Relaxed structures: ReMoO6

Biaxial strain was applied to ReMoO6 in the (100) plane. Positive strain is tensile. Indices refer to the conventional cell of the ordered crystal (P4212). On the cubic axes of the simpler crystal in which Mo and Re aren't told apart, (100) is of the type {110}. The atoms and the rest of the lattice relaxed, so that the only stress is the imposed one.

ReMoO6 (P4212), -1% biaxial strain in the (100) plane, relaxed in PBEsol (VASP):
{"group": "P2_12_12", "cell": {"a": 5.269, "b": 5.347, "c": 7.527}, "sites": [["Mo", "2b", 0, 0.5, 0.9932], ["O", "2b", 0, 0.5, 0.2512], ["O", "2b", 0, 0.5, 0.7451], ["O", "4c", 0.2189, 0.2192, 0], ["O", "4c", 0.2351, 0.2355, 0.5], ["Re", "2b", 0, 0.5, 0.4948]]}

ReMoO6 (P4212), -2% biaxial strain in the (100) plane, relaxed in PBEsol (VASP):
{"group": "Pbam", "cell": {"a": 5.216, "b": 5.353, "c": 7.451}, "sites": [["Mo", "2c", 0, 0.5, 0], ["O", "4f", 0, 0.5, 0.2526], ["O", "4g", 0.2095, 0.2105, 0], ["O", "4h", 0.2212, 0.2225, 0.5], ["Re", "2d", 0, 0.5, 0.5]]}

ReMoO6 (P4212), -3% biaxial strain in the (100) plane, relaxed in PBEsol (VASP):
{"group": "Pbam", "cell": {"a": 5.163, "b": 5.356, "c": 7.375}, "sites": [["Mo", "2c", 0, 0.5, 0], ["O", "4f", 0, 0.5, 0.2523], ["O", "4g", 0.2015, 0.2035, 0], ["O", "4h", 0.2112, 0.2136, 0.5], ["Re", "2d", 0, 0.5, 0.5]]}

ReMoO6 (P4212), -3% biaxial strain in the (100) plane, other dimensions held, relaxed in PBEsol (VASP):
{"group": "P2_12_12", "cell": {"a": 5.163, "b": 5.323, "c": 7.375}, "sites": [["Mo", "2b", 0, 0.5, 0.0001], ["O", "2b", 0, 0.5, 0.2523], ["O", "2b", 0, 0.5, 0.7478], ["O", "4c", 0.1981, 0.2, 0], ["O", "4c", 0.2065, 0.2087, 0.5], ["Re", "2b", 0, 0.5, 0.5001]]}
